Relaxed structures: Pb2HfNbO6

In Pb2HfNbO6, every Hf atom was replaced by Zr or Sn. Each began in the structure of Pb2HfNbO6, and the atoms and the lattice relaxed within its symmetry.

Pb2SnNbO6 (P4/mmm), unstable to distortion according to a learned potential, relaxed in PBEsol (Quantum ESPRESSO):
{"group": "P4/mmm", "cell": {"a": 4.079, "c": 8.16}, "sites": [["Nb", "1d", 0.5, 0.5, 0.5], ["O", "2e", 0, 0.5, 0.5], ["O", "2f", 0, 0.5, 0], ["O", "2h", 0.5, 0.5, 0.2588], ["Pb", "2g", 0, 0, 0.2456], ["Sn", "1c", 0.5, 0.5, 0]]}
